Relaxed structures: Y2OS2

In Y2OS2, one S atom in 16 (5-fold site) was replaced by As, Se or Br. All runs used one cell of 40 atoms, in which the atoms and the lattice relaxed.

Y2OS2 (P21/c), relaxed in r2SCAN:
{"group": "P2_1/c", "cell": {"a": 8.281, "b": 6.891, "c": 6.865, "beta": 99.47}, "sites": [["O", "4e", 0.1166, 0.5872, 0.1495], ["S", "4e", 0.1801, 0.1335, 0.0758], ["S", "4e", 0.424, 0.7233, 0.9694], ["Y", "4e", 0.0757, 0.6444, 0.8217], ["Y", "4e", 0.3611, 0.0541, 0.7497]]}

As substituting for S (5-fold site) in Y2OS2 (P21/c), 1 in 16, spin-polarized, relaxed in r2SCAN:
40
Lattice="1.1177 6.9352 -6.7318 1.1215 -6.9243 -6.7201 -7.2387 0.0077 -6.776" pbc="T T T"
Y -4.731 -0.993 -18.084
S -4.161 2.523 -16.376
O -4.739 -0.603 -15.867
Y -2.826 0.387 -15.187
Y -5.264 -2.445 -14.689
Y -5.318 4.475 -14.744
S -2.534 -1.889 -13.69
S -1.338 1.901 -13.277
S -4.711 -5.969 -12.98
S -4.723 0.927 -13.017
O -5.294 -2.843 -12.476
O -5.356 4.064 -12.498
Y -3.388 -3.824 -11.787
Y -1.048 -0.365 -11.776
Y -3.423 3.023 -11.805
Y -5.847 -0.972 -11.347
O 0.868 0.604 -11.096
S 0.26 -2.519 -10.588
S -3.1 5.383 -10.396
S -3.095 -1.565 -10.249
S -1.89 -5.376 -9.896
S -1.903 1.555 -9.909
S -5.284 2.573 -9.633
O -5.89 -0.565 -9.153
Y 0.856 0.983 -8.88
Y -3.979 0.451 -8.454
Y -1.529 -3.119 -8.414
Y -1.604 3.845 -8.441
O 0.297 2.849 -7.756
O 0.343 -4.067 -7.71
S -0.268 -0.939 -7.226
S -0.301 5.997 -7.241
As -3.746 -1.876 -6.905
S -2.46 1.954 -6.537
Y 0.305 -4.455 -5.487
Y 0.271 2.49 -5.538
Y -2.119 -0.342 -5.061
O -0.224 0.633 -4.374
S -0.832 -2.511 -3.856
Y -0.263 0.993 -2.154

As substituting for S (5-fold site) in Y2OS2 (P21/c), 1 in 16, spin-polarized, relaxed in PBEsol:
40
Lattice="1.1158 6.8752 -6.6567 1.1126 -6.8654 -6.6474 -7.1361 0.003 -6.6904" pbc="T T T"
Y -4.642 -0.987 -17.886
S -4.076 2.497 -16.201
O -4.655 -0.603 -15.685
Y -2.76 0.383 -15.012
Y -5.226 4.427 -14.581
Y -5.179 -2.431 -14.526
S -2.49 -1.882 -13.531
S -1.299 1.889 -13.131
S -4.637 0.911 -12.882
S -4.626 -5.925 -12.843
O -5.263 4.022 -12.353
O -5.21 -2.824 -12.329
Y -3.354 2.983 -11.664
Y -3.321 -3.8 -11.648
Y -1.029 -0.368 -11.647
Y -5.75 -0.966 -11.217
O 0.871 0.598 -10.978
S 0.262 -2.5 -10.457
S -3.049 5.336 -10.275
S -3.049 -1.55 -10.129
S -1.849 -5.336 -9.786
S -1.855 1.53 -9.797
S -5.192 2.548 -9.53
O -5.797 -0.567 -9.037
Y 0.853 0.969 -8.777
Y -1.517 -3.087 -8.317
Y -3.904 0.445 -8.349
Y -1.58 3.813 -8.349
O 0.303 2.822 -7.672
O 0.345 -4.032 -7.625
S -0.266 -0.93 -7.131
S -0.296 5.946 -7.147
As -3.692 -1.862 -6.805
S -2.414 1.94 -6.465
Y 0.272 2.471 -5.47
Y 0.3 -4.411 -5.42
Y -2.09 -0.34 -4.999
O -0.21 0.629 -4.324
S -0.824 -2.489 -3.797
Y -0.259 0.984 -2.121

Se substituting for S (5-fold site) in Y2OS2 (P21/c), 1 in 16, relaxed in r2SCAN:
40
Lattice="1.1367 6.9036 -6.7819 1.1365 -6.8978 -6.776 -7.1799 0.0028 -6.8013" pbc="T T T"
Y -4.639 -0.989 -18.179
S -4.074 2.527 -16.461
O -4.672 -0.597 -15.957
Y -2.758 0.38 -15.27
Y -5.2 -2.438 -14.773
Y -5.24 4.446 -14.803
S -2.484 -1.904 -13.779
S -1.287 1.904 -13.36
S -4.645 -5.962 -13.065
S -4.642 0.923 -13.067
O -5.244 -2.841 -12.557
O -5.265 4.048 -12.564
Y -3.335 -3.815 -11.876
Y -1.009 -0.367 -11.876
Y -3.356 3.044 -11.853
Y -5.778 -0.99 -11.395
O 0.906 0.603 -11.186
S 0.3 -2.52 -10.69
S -3.046 -1.528 -10.399
S -3.048 5.36 -10.385
S -1.856 -5.356 -9.967
S -1.853 1.549 -9.971
S -5.209 2.544 -9.675
O -5.813 -0.592 -9.178
Y 0.875 0.991 -8.965
Y -1.524 -3.082 -8.517
Y -3.903 0.416 -8.513
Y -1.586 3.827 -8.48
O 0.355 -4.049 -7.792
O 0.326 2.842 -7.801
S -0.254 -0.92 -7.29
S -0.278 5.978 -7.302
Se -3.618 -1.925 -6.999
S -2.431 1.913 -6.577
Y 0.301 -4.441 -5.565
Y 0.296 2.457 -5.581
Y -2.133 -0.353 -5.058
O -0.223 0.613 -4.395
S -0.832 -2.518 -3.892
Y -0.254 0.993 -2.173

Se substituting for S (5-fold site) in Y2OS2 (P21/c), 1 in 16, relaxed in PBEsol:
40
Lattice="1.1367 6.8422 -6.7108 1.1351 -6.8373 -6.7062 -7.0758 0.0015 -6.7139" pbc="T T T"
Y -4.542 -0.98 -17.983
S -3.979 2.506 -16.288
O -4.579 -0.594 -15.776
Y -2.682 0.377 -15.098
Y -5.103 -2.42 -14.61
Y -5.145 4.403 -14.641
S -2.429 -1.895 -13.622
S -1.241 1.897 -13.218
S -4.551 -5.914 -12.928
S -4.548 0.908 -12.931
O -5.152 -2.817 -12.41
O -5.171 4.011 -12.419
Y -0.983 -0.366 -11.75
Y -3.259 -3.785 -11.738
Y -3.281 3.011 -11.715
Y -5.679 -0.98 -11.266
O 0.916 0.598 -11.07
S 0.309 -2.501 -10.565
S -2.99 -1.509 -10.276
S -2.992 5.318 -10.266
S -1.808 -5.317 -9.859
S -1.804 1.527 -9.864
S -5.116 2.524 -9.572
O -5.72 -0.589 -9.065
Y 0.88 0.979 -8.864
Y -1.498 -3.054 -8.427
Y -3.827 0.414 -8.41
Y -1.561 3.794 -8.39
O 0.366 -4.014 -7.71
O 0.335 2.815 -7.719
S -0.247 -0.91 -7.197
S -0.271 5.928 -7.212
Se -3.563 -1.916 -6.913
S -2.384 1.902 -6.505
Y 0.307 -4.399 -5.499
Y 0.301 2.437 -5.516
Y -2.105 -0.353 -5.002
O -0.211 0.608 -4.348
S -0.823 -2.499 -3.835
Y -0.249 0.981 -2.142

Br substituting for S (5-fold site) in Y2OS2 (P21/c), 1 in 16, spin-polarized, relaxed in r2SCAN:
40
Lattice="1.1441 6.9098 -6.7679 1.0987 -6.8949 -6.7604 -7.2157 -0.0197 -6.8088" pbc="T T T"
Y -4.693 -0.995 -18.181
S -4.112 2.509 -16.424
O -4.732 -0.627 -15.95
Y -2.812 0.351 -15.266
Y -5.358 4.406 -14.833
Y -5.242 -2.457 -14.734
S -2.537 -1.898 -13.753
S -1.346 1.954 -13.34
S -4.706 -5.983 -13.075
S -4.724 0.896 -13.103
O -5.271 4.03 -12.604
O -5.304 -2.864 -12.529
Y -1.041 -0.34 -11.858
Y -3.371 -3.835 -11.806
Y -3.44 2.944 -11.777
Y -5.771 -1.001 -11.375
O 0.886 0.625 -11.168
S 0.266 -2.502 -10.685
S -3.103 -1.516 -10.381
S -3.078 5.334 -10.448
S -1.862 -5.4 -9.913
S -1.854 1.553 -9.94
S -5.265 2.528 -9.704
O -5.845 -0.627 -9.141
Y 0.84 0.973 -8.937
Y -1.504 -3.101 -8.592
Y -3.952 0.466 -8.553
Y -1.622 3.842 -8.493
O 0.353 -4.047 -7.781
O 0.29 2.841 -7.793
S -0.305 -0.947 -7.261
S -0.293 5.974 -7.259
Br -3.655 -1.928 -7.008
S -2.457 1.894 -6.576
Y 0.281 2.471 -5.579
Y 0.277 -4.416 -5.55
Y -2.089 -0.306 -5.003
O -0.202 0.631 -4.38
S -0.833 -2.495 -3.853
Y -0.273 0.968 -2.139

Br substituting for S (5-fold site) in Y2OS2 (P21/c), 1 in 16, spin-polarized, relaxed in PBEsol:
40
Lattice="1.1384 6.8438 -6.6984 1.0944 -6.8313 -6.6931 -7.1174 -0.0202 -6.729" pbc="T T T"
Y -4.603 -0.984 -17.991
S -4.038 2.484 -16.268
O -4.651 -0.623 -15.775
Y -2.747 0.35 -15.1
Y -5.268 4.358 -14.677
Y -5.152 -2.439 -14.584
S -2.492 -1.892 -13.602
S -1.304 1.942 -13.203
S -4.62 -5.93 -12.954
S -4.641 0.884 -12.973
O -5.189 3.992 -12.466
O -5.219 -2.839 -12.392
Y -3.311 -3.805 -11.687
Y -1.022 -0.345 -11.736
Y -3.369 2.916 -11.647
Y -5.687 -0.99 -11.258
O 0.89 0.616 -11.057
S 0.278 -2.479 -10.554
S -3.049 -1.507 -10.263
S -3.032 5.293 -10.334
S -1.827 -5.344 -9.814
S -1.808 1.525 -9.835
S -5.185 2.503 -9.61
O -5.756 -0.624 -9.041
Y 0.834 0.958 -8.84
Y -1.48 -3.068 -8.49
Y -3.883 0.464 -8.453
Y -1.601 3.807 -8.412
O 0.358 -4.01 -7.701
O 0.295 2.811 -7.715
S -0.297 -0.937 -7.162
S -0.289 5.918 -7.173
Br -3.602 -1.92 -6.929
S -2.415 1.883 -6.509
Y 0.275 -4.374 -5.484
Y 0.281 2.452 -5.515
Y -2.07 -0.308 -4.958
O -0.198 0.625 -4.334
S -0.829 -2.473 -3.803
Y -0.27 0.955 -2.111
